Monoclinic ZnCd5Se3Te2S from first principles

ZnCd5Se3Te2S was modelled from MgCd5Se3Te3 (Pm; itself made from CdTe by substitution) by replacing Mg by Zn, then replacing 33.3% of the Te by S in an ordered pattern.

PBEsol: plane-wave DFT (VASP), gave the structure
HSE06: hybrid DFT (VASP), at the PBEsol geometry
PET-MAD-S 1.6: machine-learned potential, relaxed for itself

Computing times, on virtual CPUs of a shared Intel Xeon server
Method | k-points | One run
PBEsol (VASP) | 3×6×2 | not given
r2SCAN (GPAW) | 3×6×2 | 3.3 min on 8 CPUs
HLE17 (VASP) | 3×6×2 | not given
HSE06 (VASP) | 2×3×1 | not given
M06-SX (VASP) | 2×3×1 | not given
PET-MAD-S 1.6 | n/a | under 1 s on 1 CPU
One run is the wall time to compute the 12-atom cell from scratch, at fixed geometry with those k-points, plus any analysis of its bands, orbitals and charges, which differs between methods.

Spin-orbit coupling is left out of the properties listed below, though the crystal holds Te. The formation energy's elemental references include the S8 molecule.

The crystal is monoclinic (Pm). Its primitive cell in fractional coordinates:
a, b, c = 7.47, 4.313, 10.617 Å; α, β, γ = 90°, 89.86°, 90°
Zn 0.6692 0 0.6758
Se 0.5141 0.5 0.7393
Se 0.9866 0 0.7417
Se 0.8369 0.5 0.0827
Cd 0.9881 0 0.989
Cd 0.513 0.5 0.988
Cd 0.8515 0.5 0.3314
Cd 0.1672 0.5 0.6637
Cd 0.313 0 0.3484
S 0.1646 0.5 0.4234
Te 0.3299 0 0.0863
Te 0.6658 0 0.4304

Property | Method and value
Band gap (eV) | PBEsol gives 0.29, HSE06 gives 1.33
Formation energy (eV/atom) | PBEsol gives −0.493, PET-MAD-S 1.6 gives −0.698
Volume per atom (Å³) | PBEsol gives 28.51, PET-MAD-S 1.6 gives 29.18
Bulk modulus (GPa) | PBEsol gives 51, PET-MAD-S 1.6 gives 47

The PBEsol gap is so narrow that the bands may be crossed or inverted.

At 0 K, PBEsol finds no imaginary vibration at the zone centre. Its PBEsol energy of mixing from ZnCd5Se3Te3 and ZnCd5Se3S3 in the Pm structure is +4 meV/atom.